Crystal record: Cu2Fe2O3 (I41/amd)

The starting structure is that of Cu4O3 (I41/amd), with the Cu on one of its sites replaced by Fe.

Method
VASP relaxed the atoms and the lattice in PBE+U, with PBE PAW potentials (O, Fe_pv, Cu), a 520 eV cutoff, Gaussian smearing of 0.05 eV, U = 5.3 eV on Fe d and 5×5×5 k-points along the computed cell's own vectors. r2SCAN was run once at that geometry, with no U, from the same starting spins. The spins are collinear and spin–orbit coupling is left out, so no moment has an orbital part. An atom's moment is the part within a sphere round it, so the atoms' moments needn't add up to the cell's. In a test, such moments on V to Ni lay typically 0.2 to 0.4 μB from measured ordered moments. In a test, a search of spin orders like the one below ended with antiparallel spins for three in four known antiferromagnets, and with parallel ones for seven in eight ferromagnets.

Computing times, on virtual CPUs of a shared Intel Xeon server
Method | k-points | Work | Runs | Total CPU time
PBE+U (VASP) | 5×5×5 | 1 cell of 14 atoms, relaxed | 7 | 1.7 h
r2SCAN (VASP) | 5×5×5 | 1 cell of 14 atoms, fixed geometry | 1 | 27 min
A total includes any relaxation, mostly from another method's geometry, and further runs for band edges, spin states, other properties or references, whose cells and meshes can differ.

The PBE+U formation energy is against the pure elements, each relaxed by the same method but with no U on Fe. It includes the fitted corrections of Wang et al. (2021) that the Materials Project uses: −0.687 eV for each O and −2.256 eV for each Fe. In a test on known compounds, such values lay typically 0.05 eV per atom from measured enthalpies, and over 0.18 in one case of ten. It doesn't show whether the crystal is stable against other compounds.

Results
Net spin moment of the 14-atom cell: PBE+U gives 0.00 μB, r2SCAN gives 0.00 μB
Formation energy: PBE+U gives −1.084 eV/atom
Volume: PBE+U gives 13.40 Å³ per atom

In PBE+U the state given has antiparallel spins that cancel, and a gap at the computed k-points. Its spins started with sizes of 5 μB on Fe. The crystal was first relaxed from a start with parallel spins, and two other patterns of signs were then tried at that geometry. The lower lay 32 meV per atom of Fe below the first state, so it was relaxed in its turn and is the one given. The first had parallel spins, with a net moment of 16.00 μB for this cell. An order that wasn't tried may lie lower. The relaxation kept the symmetry of the atoms and their starting spins. Any distortions of under 0.02 Å were then averaged out.

Structure
The crystal is tetragonal (I41/amd). Its 14-atom cell in POSCAR format:
Cu2Fe2O3
1.0
-3.0457 3.0457 5.0546
3.0457 -3.0457 5.0546
3.0457 3.0457 -5.0546
O Fe Cu
6 4 4
Direct
0.25 0.75 0.5
0.5 0.5 0
0.7676 0.7676 0
0.5176 0.0176 0.5
0.9824 0.4824 0.5
0.2324 0.2324 0
0.375 0.625 0.25
0.875 0.625 0.25
0.375 0.125 0.75
0.375 0.625 0.75
0.375 0.125 0.25
0.875 0.125 0.25
0.875 0.625 0.75
0.875 0.125 0.75

Spin moments in μB, in the same order of atoms:
PBE+U: 0.00 0.00 −0.08 0.08 −0.08 0.08 3.73 −3.73 3.73 −3.73 0.03 −0.03 −0.03 0.03
r2SCAN: 0.00 0.00 −0.14 0.14 −0.14 0.14 3.60 −3.60 3.60 −3.60 0.06 −0.06 −0.06 0.06